Relaxed structures from a DFT study of Zn on Cd's site in CdSe (P63mc)

They can include metastable forms and reference structures, such as a clean host or a free molecule. Learned potentials proposed many of the starting structures, and made any amorphous part.

A periodic cell (Cd23Se24Zn), relaxed in r2SCAN+rVV10:
48
Lattice="8.6326 0 -7.0431 -4.3163 7.476 -7.0431 4.3163 7.476 7.0431" pbc="T T T"
Cd 4.319 4.983 -10.564
Se 4.305 4.978 -7.915
Se 2.14 8.736 -7.941
Se 6.467 8.698 -7.936
Cd 4.362 2.482 -7.029
Zn 8.633 2.494 -7.031
Cd 2.147 6.237 -7.044
Cd 6.487 6.192 -7.049
Cd -2.183 6.262 -7.033
Cd 4.312 9.966 -7.041
Cd 8.626 9.956 -7.041
Se 8.642 2.495 -4.543
Se 4.304 2.484 -4.376
Se -2.144 6.22 -4.38
Se 2.142 6.225 -4.389
Se 6.477 6.226 -4.399
Se 0.002 9.967 -4.408
Se 4.319 9.967 -4.392
Se 8.649 9.958 -4.388
Se 6.478 13.71 -4.403
Cd 6.503 1.268 -3.555
Cd 2.138 1.253 -3.472
Cd 0.002 4.961 -3.475
Cd 4.312 4.989 -3.523
Cd 8.638 4.958 -3.543
Cd -2.176 8.732 -3.549
Cd 2.156 8.722 -3.518
Cd 6.482 8.721 -3.519
Cd 10.816 8.737 -3.475
Cd 4.318 12.467 -3.52
Se 4.317 4.991 -0.873
Se 8.653 4.99 -0.89
Se 2.149 8.688 -0.87
Se 6.503 8.731 -0.87
Se 0.001 12.451 -0.878
Se 4.293 12.476 -0.872
Se 2.023 1.313 -0.815
Se -0.002 4.833 -0.817
Se 10.926 8.799 -0.813
Cd 4.273 2.488 -0.016
Cd 2.128 6.189 0.015
Cd 6.482 6.231 -0.001
Cd 10.811 6.263 -0.009
Cd 4.313 9.965 -0.019
Se 4.321 9.969 2.625
Se 2.158 6.245 2.666
Se 6.477 6.245 2.653
Cd 4.32 4.985 3.515

A periodic cell (Cd23Se24Zn, charge +2), relaxed in r2SCAN+rVV10:
48
Lattice="8.6326 0 -7.0431 -4.3163 7.476 -7.0431 4.3163 7.476 7.0431" pbc="T T T"
Cd 6.438 8.72 -10.58
Se 2.246 8.729 -8.011
Se 4.306 5.011 -7.912
Se 6.479 8.697 -7.941
Cd 4.389 10.01 -7.05
Cd 6.455 6.243 -7.001
Cd 2.14 6.282 -7.021
Cd 6.607 13.55 -7.024
Cd 8.653 9.777 -6.919
Cd 0.487 10.224 -6.897
Cd 3.793 2.779 -6.753
Zn 8.625 2.916 -6.759
Se 8.644 2.596 -4.414
Se -2.168 6.241 -4.374
Se 2.16 6.241 -4.393
Se 6.474 6.24 -4.379
Se -0.003 9.917 -4.402
Se 4.321 10.005 -4.408
Se 6.513 13.713 -4.41
Se 8.715 9.918 -4.282
Se 4.244 2.456 -4.23
Cd 6.52 1.252 -3.625
Cd 6.475 8.744 -3.571
Cd 0.005 5.018 -3.51
Cd 4.318 5.018 -3.534
Cd 2.194 8.722 -3.518
Cd 0.014 12.408 -3.515
Cd 8.642 12.434 -3.522
Cd 4.341 12.497 -3.544
Cd 8.631 5.071 -3.448
Se 11.731 8.533 -0.973
Se 1.217 1.06 -0.938
Se 4.309 5.035 -0.891
Se 2.157 8.647 -0.889
Se 6.439 8.722 -0.918
Se 0.003 12.199 -0.889
Se 4.277 12.589 -0.905
Se -0.016 4.984 -0.847
Se 8.651 5.066 -0.825
Cd 4.251 10.043 -0.178
Cd 6.467 6.272 0.041
Cd 2.152 6.205 0.074
Cd 2.024 13.538 0.058
Se 4.341 10.095 2.473
Se 2.187 6.216 2.698
Se 6.46 6.219 2.667
Cd 2.332 8.732 3.413
Cd 6.303 8.703 3.467

A periodic cell (Cd47Se48Zn), relaxed in r2SCAN+rVV10:
96
Lattice="0 0 14.0861 12.9489 7.476 0 0 14.9521 0" pbc="T T T"
Cd 2.125 6.179 0.009
Cd 6.477 6.23 0.005
Cd 10.817 6.274 -0.001
Cd 4.316 9.965 0.001
Cd 8.689 9.963 0.008
Zn 12.947 9.966 0.023
Cd 6.464 13.706 0.005
Cd 10.812 13.655 0.001
Cd 2.126 13.751 0.007
Cd 8.63 17.443 -0.001
Cd 12.947 17.432 0.005
Se 0.003 2.494 2.496
Se 4.313 2.491 2.647
Se 10.793 6.236 2.648
Se 10.794 13.7 2.65
Se 8.633 17.444 2.65
Se 2.159 6.227 2.655
Se 6.476 6.229 2.654
Se 4.317 9.967 2.653
Se 8.636 9.969 2.655
Se 2.155 13.706 2.654
Se 6.474 13.707 2.654
Se 12.947 17.443 2.655
Cd 2.132 1.261 3.489
Cd 0.001 4.951 3.494
Cd 4.319 4.979 3.531
Cd 8.639 4.987 3.528
Cd 2.157 8.72 3.533
Cd 6.477 8.721 3.533
Cd 10.822 8.741 3.487
Cd 4.314 12.46 3.532
Cd 8.633 12.463 3.532
Cd 6.47 16.201 3.528
Cd 10.789 16.191 3.528
Cd 12.944 19.936 3.531
Se 2.15 1.25 6.139
Se -0.001 4.974 6.143
Se 10.801 8.727 6.138
Se 4.315 4.98 6.18
Se 8.639 4.987 6.177
Se 2.159 8.716 6.182
Se 6.479 8.725 6.182
Se 4.311 12.461 6.181
Se 8.634 12.459 6.181
Se 6.468 16.201 6.177
Se 10.789 16.191 6.178
Se 12.947 19.938 6.181
Cd 0.001 2.49 7.035
Cd 4.302 2.486 7.056
Cd 2.149 6.219 7.054
Cd 6.476 6.229 7.052
Cd 10.793 6.246 7.054
Cd 4.317 9.967 7.058
Cd 8.648 9.962 7.054
Cd 2.155 13.719 7.053
Cd 6.473 13.707 7.052
Cd 10.801 13.696 7.056
Cd 8.632 17.444 7.051
Cd 12.947 17.442 7.052
Se 0.001 2.492 9.675
Se 4.295 2.479 9.709
Se 2.138 6.219 9.706
Se 6.473 6.228 9.699
Se 10.79 6.255 9.707
Se 0 9.967 9.7
Se 4.317 9.966 9.708
Se 8.653 9.954 9.706
Se 2.158 13.726 9.706
Se 6.475 13.703 9.7
Se 10.81 13.693 9.709
Se 8.632 17.444 9.7
Cd 2.129 1.258 10.622
Cd 0.001 4.953 10.622
Cd 4.31 4.98 10.567
Cd 8.637 4.988 10.573
Cd 2.156 8.714 10.579
Cd 6.482 8.722 10.578
Cd 10.819 8.739 10.622
Cd 4.31 12.463 10.578
Cd 8.636 12.454 10.567
Cd 6.468 16.199 10.572
Cd 10.79 16.191 10.574
Cd 12.947 19.941 10.565
Se 4.315 4.985 13.213
Se 8.656 5.003 13.223
Se 2.153 8.685 13.228
Se 6.505 8.733 13.227
Se 4.283 12.478 13.227
Se 8.623 12.458 13.213
Se 6.443 16.208 13.222
Se 10.791 16.161 13.224
Se 12.947 19.926 13.212
Se 2.013 1.325 13.275
Se 10.933 8.803 13.276
Se 12.946 12.293 13.276
Cd 4.261 2.489 14.082

A periodic cell (Cd23Se24Zn), relaxed in HSE06:
48
Lattice="8.6326 0 -7.0431 -4.3163 7.476 -7.0431 4.3163 7.476 7.0431" pbc="T T T"
Cd 4.319 4.983 -10.564
Se 4.305 4.978 -7.915
Se 2.14 8.736 -7.941
Se 6.467 8.698 -7.936
Cd 4.362 2.482 -7.029
Zn 8.633 2.494 -7.031
Cd 2.147 6.237 -7.044
Cd 6.487 6.192 -7.049
Cd -2.183 6.262 -7.033
Cd 4.312 9.966 -7.041
Cd 8.626 9.956 -7.041
Se 8.642 2.495 -4.543
Se 4.304 2.484 -4.376
Se -2.144 6.22 -4.38
Se 2.142 6.225 -4.389
Se 6.477 6.226 -4.399
Se 0.002 9.967 -4.408
Se 4.319 9.967 -4.392
Se 8.649 9.958 -4.388
Se 6.478 13.71 -4.403
Cd 6.503 1.268 -3.555
Cd 2.138 1.253 -3.472
Cd 0.002 4.961 -3.475
Cd 4.312 4.989 -3.523
Cd 8.638 4.958 -3.543
Cd -2.176 8.732 -3.549
Cd 2.156 8.722 -3.518
Cd 6.482 8.721 -3.519
Cd 10.816 8.737 -3.475
Cd 4.318 12.467 -3.52
Se 4.317 4.991 -0.873
Se 8.653 4.99 -0.89
Se 2.149 8.688 -0.87
Se 6.503 8.731 -0.87
Se 0.001 12.451 -0.878
Se 4.293 12.476 -0.872
Se 2.023 1.313 -0.815
Se -0.002 4.833 -0.817
Se 10.926 8.799 -0.813
Cd 4.273 2.488 -0.016
Cd 2.128 6.189 0.015
Cd 6.482 6.231 -0.001
Cd 10.811 6.263 -0.009
Cd 4.313 9.965 -0.019
Se 4.321 9.969 2.625
Se 2.158 6.245 2.666
Se 6.477 6.245 2.653
Cd 4.32 4.985 3.515

A periodic cell (Cd23Se24Zn, charge +2), relaxed in HSE06:
48
Lattice="8.6326 0 -7.0431 -4.3163 7.476 -7.0431 4.3163 7.476 7.0431" pbc="T T T"
Cd 6.445 8.72 -10.582
Se 2.244 8.73 -8.002
Se 4.298 5.006 -7.906
Se 6.475 8.702 -7.938
Cd 6.447 6.246 -7.002
Cd 2.134 6.28 -7.024
Cd 4.385 10.012 -7.045
Cd 6.606 13.541 -7.02
Cd 8.653 9.79 -6.93
Cd 0.489 10.224 -6.898
Cd 3.788 2.775 -6.755
Zn 8.631 2.912 -6.759
Se 8.642 2.601 -4.399
Se -2.169 6.237 -4.376
Se 2.164 6.241 -4.397
Se 6.471 6.245 -4.377
Se 0.005 9.92 -4.405
Se 4.323 10.006 -4.402
Se 6.515 13.709 -4.408
Se 8.714 9.916 -4.295
Se 4.242 2.462 -4.241
Cd 6.514 1.249 -3.618
Cd 6.476 8.746 -3.564
Cd 0.009 5.018 -3.516
Cd 4.318 5.02 -3.527
Cd 2.195 8.719 -3.518
Cd 0.016 12.405 -3.516
Cd 8.644 12.43 -3.52
Cd 4.336 12.501 -3.547
Cd 8.632 5.083 -3.442
Se 1.198 1.035 -0.963
Se 11.749 8.515 -0.988
Se 4.314 5.033 -0.884
Se 2.159 8.656 -0.888
Se 6.433 8.724 -0.909
Se 0.004 12.217 -0.893
Se 4.275 12.577 -0.908
Se -0.013 4.996 -0.845
Se 8.648 5.066 -0.82
Cd 4.252 10.041 -0.166
Cd 6.465 6.276 0.045
Cd 2.16 6.213 0.076
Cd 2.028 13.528 0.058
Se 4.343 10.09 2.484
Se 2.193 6.218 2.698
Se 6.455 6.22 2.668
Cd 2.332 8.733 3.401
Cd 6.307 8.701 3.452

A periodic cell (Cd23Se24Zn, charge +2), relaxed in DD-RSH-CAM:
48
Lattice="8.6326 0 -7.0431 -4.3163 7.476 -7.0431 4.3163 7.476 7.0431" pbc="T T T"
Cd 6.446 8.719 -10.578
Se 2.245 8.731 -8.002
Se 4.299 5.004 -7.906
Se 6.475 8.704 -7.937
Cd 6.446 6.249 -7.003
Cd 2.136 6.282 -7.026
Cd 4.385 10.012 -7.045
Cd 6.606 13.54 -7.019
Cd 8.653 9.789 -6.929
Cd 0.478 10.217 -6.903
Cd 3.798 2.769 -6.757
Zn 8.631 2.917 -6.755
Se 8.642 2.601 -4.385
Se -2.171 6.238 -4.376
Se 2.166 6.241 -4.399
Se 6.472 6.244 -4.378
Se 0.002 9.917 -4.407
Se 4.321 10.007 -4.402
Se 6.515 13.709 -4.408
Se 8.713 9.915 -4.292
Se 4.244 2.46 -4.238
Cd 6.514 1.248 -3.615
Cd 6.474 8.746 -3.565
Cd 0.009 5.021 -3.519
Cd 4.318 5.019 -3.526
Cd 2.193 8.719 -3.519
Cd 0.015 12.403 -3.515
Cd 8.643 12.43 -3.519
Cd 4.336 12.501 -3.548
Cd 8.632 5.085 -3.438
Se 1.19 1.03 -0.966
Se 11.757 8.511 -0.991
Se -0.013 5.007 -0.851
Se 4.312 5.031 -0.884
Se 2.159 8.656 -0.889
Se 6.435 8.726 -0.91
Se 0.004 12.215 -0.892
Se 4.277 12.58 -0.909
Se 8.647 5.067 -0.816
Cd 4.252 10.042 -0.169
Cd 6.463 6.278 0.044
Cd 2.161 6.216 0.075
Cd 2.029 13.527 0.059
Se 4.345 10.092 2.481
Se 2.193 6.218 2.7
Se 6.454 6.219 2.668
Cd 2.332 8.734 3.399
Cd 6.308 8.701 3.451

A periodic cell (Cd23Se24Zn), relaxed in DD-RSH-CAM:
48
Lattice="8.6326 0 -7.0431 -4.3163 7.476 -7.0431 4.3163 7.476 7.0431" pbc="T T T"
Cd 4.32 4.983 -10.565
Se 4.302 4.978 -7.914
Se 2.139 8.73 -7.937
Se 6.464 8.698 -7.934
Cd 6.486 6.193 -7.054
Cd 4.354 2.485 -7.028
Zn 8.628 2.489 -7.031
Cd 2.144 6.234 -7.044
Cd -2.184 6.259 -7.031
Cd 4.31 9.963 -7.041
Cd 8.624 9.951 -7.041
Se 8.641 2.497 -4.528
Se 4.308 2.488 -4.375
Se -2.142 6.225 -4.378
Se 2.147 6.228 -4.39
Se 6.479 6.23 -4.403
Se 0.003 9.97 -4.407
Se 4.322 9.971 -4.392
Se 8.651 9.962 -4.388
Se 6.482 13.712 -4.404
Cd 6.503 1.264 -3.551
Cd 2.141 1.256 -3.477
Cd 0.007 4.962 -3.478
Cd 4.317 4.991 -3.524
Cd 8.637 4.962 -3.543
Cd -2.172 8.735 -3.547
Cd 2.158 8.722 -3.52
Cd 6.487 8.722 -3.52
Cd 4.322 12.469 -3.521
Se 4.314 4.988 -0.873
Se 8.648 4.986 -0.888
Se 2.147 8.688 -0.871
Se 6.499 8.728 -0.872
Se -0.001 12.446 -0.875
Se 4.289 12.474 -0.872
Se 2.032 1.307 -0.819
Se -0.004 4.843 -0.819
Se 10.906 8.791 -0.819
Cd 4.275 2.486 -0.017
Cd 2.13 6.19 0.015
Cd 6.48 6.229 -0.001
Cd 10.807 6.258 -0.012
Cd 4.312 9.962 -0.02
Se 4.323 9.971 2.627
Se 2.161 6.248 2.668
Se 6.481 6.248 2.652
Cd 4.324 4.985 3.516
Cd 2.185 8.74 3.565
